Relaxed structures: Pt2Se3Te

The amount of I in Pt2Se3Te was varied, by putting it in place of one Se atom (site 2 of 3) in cells of 54, 24 and 12 atoms. In each cell the atoms and the lattice relaxed.

Pt2Se3Te (P3m1), relaxed in r2SCAN+D3(BJ) (VASP):
{"group": "P3m1", "cell": {"a": 3.822, "c": 10.24}, "sites": [["Pt", "1a", 0, 0, 0.0063], ["Pt", "1a", 0, 0, 0.4894], ["Se", "1b", "1/3", "2/3", 0.129], ["Se", "1c", "2/3", "1/3", 0.3625], ["Se", "1c", "2/3", "1/3", 0.8846], ["Te", "1b", "1/3", "2/3", 0.6282]]}

Pt2Se3Te (P3m1), relaxed in rev-vdW-DF2 (VASP):
{"group": "P3m1", "cell": {"a": 3.864, "c": 10.012}, "sites": [["Pt", "1a", 0, 0, 0.0057], ["Pt", "1a", 0, 0, 0.4897], ["Se", "1b", "1/3", "2/3", 0.1318], ["Se", "1c", "2/3", "1/3", 0.3595], ["Se", "1c", "2/3", "1/3", 0.8809], ["Te", "1b", "1/3", "2/3", 0.6324]]}

Pt2Se3Te (P3m1), relaxed in optB88-vdW (CP2K):
{"group": "P3m1", "cell": {"a": 3.881, "c": 10.562}, "sites": [["Pt", "1a", 0, 0, 0.0087], ["Pt", "1a", 0, 0, 0.4858], ["Se", "1b", "1/3", "2/3", 0.1305], ["Se", "1c", "2/3", "1/3", 0.361], ["Se", "1c", "2/3", "1/3", 0.8876], ["Te", "1b", "1/3", "2/3", 0.6265]]}

I substituting for Se (site 2 of 3) in Pt2Se3Te (P3m1), 3.7% I, relaxed in r2SCAN+D3(BJ) (VASP):
{"group": "R3m", "cell": {"a": 11.495, "c": 30.887}, "sites": [["I", "3a", 0, 0, 0.2714], ["Pt", "9b", 0.1046, 0.5523, 0.8896], ["Pt", "9b", 0.1099, 0.555, 0.0527], ["Pt", "9b", 0.1104, 0.2208, 0.0538], ["Pt", "9b", 0.1107, 0.2214, 0.8903], ["Pt", "9b", 0.1109, 0.2217, 0.5558], ["Pt", "9b", 0.1111, 0.2222, 0.7193], ["Se", "3a", 0, 0, 0.5968], ["Se", "3a", 0, 0, 0.9312], ["Se", "9b", 0.2202, 0.4403, 0.0114], ["Se", "9b", 0.2203, 0.1101, 0.5152], ["Se", "9b", 0.2212, 0.1106, 0.0112], ["Se", "9b", 0.2212, 0.1106, 0.8497], ["Se", "9b", 0.2217, 0.4434, 0.8497], ["Se", "9b", 0.2221, 0.111, 0.6772], ["Se", "18c", 0.0009, 0.3361, 0.2638], ["Te", "3a", 0, 0, 0.1006], ["Te", "3a", 0, 0, 0.4321], ["Te", "3a", 0, 0, 0.765], ["Te", "18c", 0.0001, 0.3328, 0.7654]]}

I substituting for Se (site 2 of 3) in Pt2Se3Te (P3m1), 3.7% I, relaxed in rev-vdW-DF2 (VASP):
{"group": "R3m", "cell": {"a": 11.624, "c": 30.184}, "sites": [["I", "3a", 0, 0, 0.7284], ["Pt", "9b", 0.219, 0.4379, 0.4439], ["Pt", "9b", 0.2206, 0.1103, 0.9463], ["Pt", "9b", 0.2214, 0.1107, 0.1096], ["Pt", "9b", 0.2216, 0.4432, 0.2808], ["Pt", "9b", 0.2218, 0.1109, 0.4439], ["Pt", "9b", 0.2221, 0.1111, 0.2809], ["Se", "3a", 0, 0, 0.0675], ["Se", "3a", 0, 0, 0.4017], ["Se", "9b", 0.1065, 0.5532, 0.3229], ["Se", "9b", 0.1096, 0.5548, 0.4848], ["Se", "9b", 0.1098, 0.2197, 0.4856], ["Se", "9b", 0.1106, 0.2213, 0.9901], ["Se", "9b", 0.1107, 0.2214, 0.1512], ["Se", "9b", 0.111, 0.222, 0.3241], ["Se", "18c", 0.0023, 0.3339, 0.0683], ["Te", "3a", 0, 0, 0.2338], ["Te", "3a", 0, 0, 0.5669], ["Te", "3a", 0, 0, 0.8982], ["Te", "18c", 0.0008, 0.3339, 0.9001]]}

I substituting for Se (site 2 of 3) in Pt2Se3Te (P3m1), 8.33% I, relaxed in r2SCAN+D3(BJ) (VASP):
{"group": "P3m1", "cell": {"a": 7.684, "c": 10.39}, "sites": [["I", "1a", 0, 0, 0.1457], ["Pt", "1b", "1/3", "2/3", 0.5], ["Pt", "1b", "1/3", "2/3", 0.9992], ["Pt", "3d", 0.3339, 0.1669, 0.4951], ["Pt", "3d", 0.3399, 0.1699, 0.9963], ["Se", "1c", "2/3", "1/3", 0.3696], ["Se", "1c", "2/3", "1/3", 0.8738], ["Se", "3d", 0.1669, 0.3338, 0.8788], ["Se", "3d", 0.1693, 0.3386, 0.3724], ["Se", "3d", 0.5011, 0.0021, 0.1185], ["Te", "1a", 0, 0, 0.6307], ["Te", "3d", 0.5015, 0.0031, 0.6325]]}

I substituting for Se (site 2 of 3) in Pt2Se3Te (P3m1), 8.33% I, relaxed in rev-vdW-DF2 (VASP):
{"group": "P3m1", "cell": {"a": 7.775, "c": 10.122}, "sites": [["I", "1a", 0, 0, 0.1469], ["Pt", "1b", "1/3", "2/3", 0.0009], ["Pt", "1b", "1/3", "2/3", 0.498], ["Pt", "3d", 0.3337, 0.1669, 0.4932], ["Pt", "3d", 0.3401, 0.17, 0.998], ["Se", "1c", "2/3", "1/3", 0.3644], ["Se", "1c", "2/3", "1/3", 0.8729], ["Se", "3d", 0.1671, 0.3342, 0.8766], ["Se", "3d", 0.1696, 0.3391, 0.3677], ["Se", "3d", 0.5007, 0.0014, 0.1242], ["Te", "1a", 0, 0, 0.6335], ["Te", "3d", 0.5013, 0.0026, 0.6347]]}

I substituting for Se (site 2 of 3) in Pt2Se3Te (P3m1), 16.7% I, relaxed in r2SCAN+D3(BJ) (VASP) (doubtful):
12
Lattice="3.8539 0 0 -1.927 3.3376 0 0 0 21.0627" pbc="T T T"
I 0 2.225 1.244
Se 1.927 1.113 4.223
Pt 0 0 5.524
Te 0 2.225 6.915
Se 1.927 1.113 9.479
Pt 0 0 10.705
Se 0 2.225 11.945
Se 1.927 1.113 14.288
Pt 0 0 15.569
Te 0 2.225 16.978
Se 1.927 1.113 19.415
Pt 0 0 20.623

I substituting for Se (site 2 of 3) in Pt2Se3Te (P3m1), 16.7% I, relaxed in rev-vdW-DF2 (VASP):
12
Lattice="3.8955 0 0 -1.9478 3.3736 0 0 0 20.6119" pbc="T T T"
I 0 2.249 1.301
Se 1.948 1.125 4.071
Pt 0 0 5.366
Te 0 2.249 6.768
Se 1.948 1.125 9.22
Pt 0 0 10.447
Se 0 2.249 11.694
Se 1.948 1.125 13.949
Pt 0 0 15.233
Te 0 2.249 16.652
Se 1.948 1.125 19.028
Pt 0 0 20.249

I substituting for Se (site 2 of 3) in Pt2Se3Te (P3m1), 16.7% I, relaxed in optB88-vdW (CP2K):
12
Lattice="3.9158 0 0 -1.9579 3.3912 0 0 0 21.6732" pbc="T T T"
I 0 2.261 1.342
Se 1.958 1.13 4.31
Pt 0 0 5.623
Te 0 2.261 7.077
Se 1.958 1.13 9.77
Pt 0 0 11.027
Se 0 2.261 12.298
Se 1.958 1.13 14.691
Pt 0 0 15.992
Te 0 2.261 17.461
Se 1.958 1.13 20.032
Pt 0 0 21.253
